Relaxed structures: NbMoS4

Sheets with different numbers of (100) layers were taken from layered NbMoS4, stacked as in the bulk. Indices refer to the conventional cell of the ordered crystal (C2/m). On the hexagonal axes of the simpler crystal in which Nb and Mo aren't told apart, (100) is of the type {0001}. Each sheet stands free in vacuum, and its atoms and in-plane lattice relaxed.

NbMoS4 (C2/m), relaxed in r2SCAN+rVV10 (VASP):
{"group": "C2/m", "cell": {"a": 25.077, "b": 3.266, "c": 5.662, "beta": 102.96}, "sites": [["Mo", "4i", 0.1251, 0.5, 0.9612], ["Nb", "4i", 0.1251, 0, 0.4533], ["S", "4i", 0.0613, 0.5, 0.2235], ["S", "4i", 0.0627, 0, 0.7342], ["S", "4i", 0.1876, 0, 0.8585], ["S", "4i", 0.1888, 0.5, 0.3501]]}

NbMoS4 (C2/m), relaxed in vdW-DF-C09 (SIESTA):
{"group": "C2/m", "cell": {"a": 24.483, "b": 3.237, "c": 5.614, "beta": 103.08}, "sites": [["Mo", "4i", 0.1251, 0.5, 0.9602], ["Nb", "4i", 0.1251, 0, 0.4543], ["S", "4i", 0.0588, 0.5, 0.2211], ["S", "4i", 0.0601, 0, 0.7316], ["S", "4i", 0.1902, 0, 0.8602], ["S", "4i", 0.1913, 0.5, 0.3521]]}

A sheet of NbMoS4 (C2/m), 1 layer, relaxed in vdW-DF-C09 (SIESTA):
6
Lattice="5.6224 0 0 0 3.2431 0 0 0 16.1386" pbc="T T F"
S 1.843 0 6.52
S 4.706 1.622 6.496
Nb 3.765 0 8.071
Mo 0.92 1.622 8.071
S 1.843 0 9.622
S 4.706 1.622 9.646

A sheet of NbMoS4 (C2/m), 2 layers, relaxed in r2SCAN+rVV10 (VASP):
12
Lattice="5.6649 0 0 0 3.268 0 0 0 22.0692" pbc="T T F"
S 1.857 0 6.446
S 4.745 1.634 6.412
Nb 3.802 0 7.972
Mo 0.923 1.634 7.975
S 1.858 0 9.498
S 4.743 1.634 9.526
S 3.722 0 12.543
S 0.942 1.634 12.571
Mo 1.877 0 14.094
Nb 4.663 1.634 14.097
S 0.943 1.634 15.623
S 3.72 0 15.657

A sheet of NbMoS4 (C2/m), 2 layers, relaxed in vdW-DF-C09 (SIESTA):
12
Lattice="5.6162 0 0 0 3.2399 0 0 0 22.0692" pbc="T T F"
S 1.842 0 6.501
S 4.706 1.62 6.472
Nb 3.764 0 8.052
Mo 0.921 1.62 8.059
S 1.844 0 9.606
S 4.702 1.62 9.627
S 3.69 0 12.442
S 0.932 1.62 12.463
Mo 1.855 0 14.011
Nb 4.628 1.62 14.017
S 3.686 0 15.597
S 0.934 1.62 15.568
